MnCu2Al3 (Cmmm)

MnCu2Al3 was derived from MnFe2Ga3 (Cmmm) by replacing Ga by Al, then replacing Fe by Cu.

Method
Structure relaxed by r2SCAN in our DFT code. Relaxed separately: the hybrid HSE06 (our DFT code) and PBEsol (our DFT code).

Computing times, on virtual CPUs of a shared AMD EPYC server
Method | k-points | One run
r2SCAN (our DFT code) | 8×8×4 | 1.9 min on 1 CPU
PBEsol (our DFT code) | 8×8×4 | 68 s on 1 CPU
MS1 (VASP) | 8×8×4 | not given
r2SCAN (our DFT code, second run) | 8×8×4 | 67 s on 1 CPU
HISS (our DFT code) | 8×8×4 | 53 s on 12 CPUs
HSE06 (our DFT code) | 8×8×4 | 45 s on 12 CPUs
PBEsol+DMFT (w2dynamics) | 10×10×10 | not given
One run is the wall time to compute the 12-atom cell from scratch, at fixed geometry with those k-points, plus any analysis of its bands, orbitals and charges, which differs between methods. DMFT's k-points and times are for primitive cells, which can have fewer atoms, and one run covers its bands and all the iterations of its loop.

r2SCAN tends to overstate a metal's moments. The formation energy's elemental references include antiferromagnetic fcc Mn. HSE06 tends to make a metal's bands too wide and its moments too large, so a GGA is often nearer to measurement. The density of states is a broadened average over interpolated bands, and can be 20% or more from the value at the Fermi level itself. Bulk MnCu2Al3 was computed with one antiparallel order, which can lower its symmetry. At its relaxed geometry under PBEsol, the parallel order ends within 15 meV per magnetic atom, so the true order is left open. That test may not hold for r2SCAN, which finds much larger moments.

Properties
Property | r2SCAN | HSE06 | PBEsol
Formation energy (eV/atom) | −0.239 | −0.154 | −0.235
Volume per atom (Å³) | 13.07 | 13.98 | 12.60
Bulk modulus (GPa) | n/a | n/a | 131
Density of states within 0.4 eV of E_F (states/eV per atom) | 0.32 | 0.25 | 0.49
Shear modulus (GPa) | n/a | n/a | 64
Debye temperature from elasticity (K) | n/a | n/a | 474

It has no band gap in r2SCAN, and the states at the Fermi level are mainly Mn d and Al p. It has none in HISS or HSE06 either. The machine-learned potential SevenNet-l3i5 has no result, as it relaxes the parent to another structure. Dynamical mean-field theory (PBEsol+DMFT in w2dynamics; U = 6 eV and J = 0.76 eV on Mn d) describes the paramagnet at 600 K. Such results depend on U and J. The paramagnet is a bad metal, in which d electrons of Mn scatter too strongly to form quasiparticles, so it has no mass enhancement. It has unscreened d moments of up to 1.7 μB.

Stability
At 0 K, r2SCAN finds no imaginary vibration at the zone centre.

Structure
data_MnCu2Al3
_symmetry_space_group_name_H-M 'Cmmm'
_symmetry_Int_Tables_number 65
_cell_length_a 3.973
_cell_length_b 12.014
_cell_length_c 3.287
_cell_angle_alpha 90
_cell_angle_beta 90
_cell_angle_gamma 90
loop_
_atom_site_label
_atom_site_fract_x
_atom_site_fract_y
_atom_site_fract_z
Mn1 0 0 0
Cu1 0 0.332 0
Al1 0 0.5 0.5
Al2 0 0.1658 0.5